Relaxed structures: K2AcYSe4

In K2AcYSe4, every Y atom was replaced by Al, Sc, La or Lu. Each began in the structure of K2AcYSe4, and the atoms and the lattice relaxed within its symmetry.

K2AcYSe4 (P2/m), relaxed in PBEsol:
{"group": "P2/m", "cell": {"a": 7.524, "b": 4.335, "c": 7.968, "beta": 108.25}, "sites": [["Ac", "1g", 0.5, 0, 0.5], ["K", "1a", 0, 0, 0], ["K", "1e", 0.5, 0.5, 0], ["Se", "2m", 0.22, 0, 0.7085], ["Se", "2n", 0.2425, 0.5, 0.2834], ["Y", "1f", 0, 0.5, 0.5]]}

K2AcYSe4 (P2/m), relaxed in r2SCAN+SOC:
{"group": "P2/m", "cell": {"a": 7.615, "b": 4.386, "c": 8.047, "beta": 108.29}, "sites": [["Ac", "1g", 0.5, 0, 0.5], ["K", "1a", 0, 0, 0], ["K", "1e", 0.5, 0.5, 0], ["Se", "2m", 0.2204, 0, 0.7085], ["Se", "2n", 0.243, 0.5, 0.2837], ["Y", "1f", 0, 0.5, 0.5]]}

K2AcAlSe4 (P2/m), unstable to distortion according to a learned potential, relaxed in PBEsol:
{"group": "P2/m", "cell": {"a": 7.268, "b": 4.174, "c": 7.999, "beta": 107.71}, "sites": [["Ac", "1g", 0.5, 0, 0.5], ["Al", "1f", 0, 0.5, 0.5], ["K", "1a", 0, 0, 0], ["K", "1e", 0.5, 0.5, 0], ["Se", "2m", 0.1977, 0, 0.6934], ["Se", "2n", 0.2207, 0.5, 0.2911]]}

K2AcAlSe4 (P2/m), unstable to distortion according to a learned potential, relaxed in r2SCAN+SOC:
{"group": "P2/m", "cell": {"a": 7.333, "b": 4.228, "c": 8.052, "beta": 107.8}, "sites": [["Ac", "1g", 0.5, 0, 0.5], ["Al", "1f", 0, 0.5, 0.5], ["K", "1a", 0, 0, 0], ["K", "1e", 0.5, 0.5, 0], ["Se", "2m", 0.2001, 0, 0.6947], ["Se", "2n", 0.2194, 0.5, 0.2932]]}

K2AcScSe4 (P2/m), relaxed in PBEsol:
{"group": "P2/m", "cell": {"a": 7.37, "b": 4.243, "c": 7.943, "beta": 107.87}, "sites": [["Ac", "1g", 0.5, 0, 0.5], ["K", "1a", 0, 0, 0], ["K", "1e", 0.5, 0.5, 0], ["Sc", "1f", 0, 0.5, 0.5], ["Se", "2m", 0.208, 0, 0.7001], ["Se", "2n", 0.231, 0.5, 0.2873]]}

K2AcScSe4 (P2/m), relaxed in r2SCAN+SOC:
{"group": "P2/m", "cell": {"a": 7.459, "b": 4.294, "c": 8.017, "beta": 107.92}, "sites": [["Ac", "1g", 0.5, 0, 0.5], ["K", "1a", 0, 0, 0], ["K", "1e", 0.5, 0.5, 0], ["Sc", "1f", 0, 0.5, 0.5], ["Se", "2m", 0.2089, 0, 0.7004], ["Se", "2n", 0.232, 0.5, 0.2877]]}

K2AcLuSe4 (P2/m), relaxed in PBEsol:
{"group": "P2/m", "cell": {"a": 7.463, "b": 4.295, "c": 7.967, "beta": 108.08}, "sites": [["Ac", "1g", 0.5, 0, 0.5], ["K", "1a", 0, 0, 0], ["K", "1e", 0.5, 0.5, 0], ["Lu", "1f", 0, 0.5, 0.5], ["Se", "2m", 0.2153, 0, 0.7056], ["Se", "2n", 0.2381, 0.5, 0.2846]]}

K2AcLuSe4 (P2/m), relaxed in r2SCAN+SOC:
{"group": "P2/m", "cell": {"a": 7.548, "b": 4.342, "c": 8.041, "beta": 108.11}, "sites": [["Ac", "1g", 0.5, 0, 0.5], ["K", "1a", 0, 0, 0], ["K", "1e", 0.5, 0.5, 0], ["Lu", "1f", 0, 0.5, 0.5], ["Se", "2m", 0.2154, 0, 0.7053], ["Se", "2n", 0.2384, 0.5, 0.285]]}

K2AcScSe4 (P2/m), held on the lattice of K2AcYSe4, relaxed in r2SCAN:
{"group": "P2/m", "cell": {"a": 7.617, "b": 4.389, "c": 8.048, "beta": 108.3}, "sites": [["Ac", "1g", 0.5, 0, 0.5], ["K", "1a", 0, 0, 0], ["K", "1e", 0.5, 0.5, 0], ["Sc", "1f", 0, 0.5, 0.5], ["Se", "2m", 0.2087, 0, 0.6978], ["Se", "2n", 0.2334, 0.5, 0.2924]]}

K2AcScSe4 (P2/m), held on the lattice of K2AcYSe4, relaxed in PBEsol:
{"group": "P2/m", "cell": {"a": 7.524, "b": 4.335, "c": 7.968, "beta": 108.25}, "sites": [["Ac", "1g", 0.5, 0, 0.5], ["K", "1a", 0, 0, 0], ["K", "1e", 0.5, 0.5, 0], ["Sc", "1f", 0, 0.5, 0.5], ["Se", "2m", 0.2077, 0, 0.697], ["Se", "2n", 0.2329, 0.5, 0.2922]]}

K2AcScSe4 (P2/m), held on the lattice of K2AcYSe4, relaxed in r2SCAN+SOC:
{"group": "P2/m", "cell": {"a": 7.615, "b": 4.386, "c": 8.047, "beta": 108.29}, "sites": [["Ac", "1g", 0.5, 0, 0.5], ["K", "1a", 0, 0, 0], ["K", "1e", 0.5, 0.5, 0], ["Sc", "1f", 0, 0.5, 0.5], ["Se", "2m", 0.2087, 0, 0.6977], ["Se", "2n", 0.2336, 0.5, 0.2924]]}
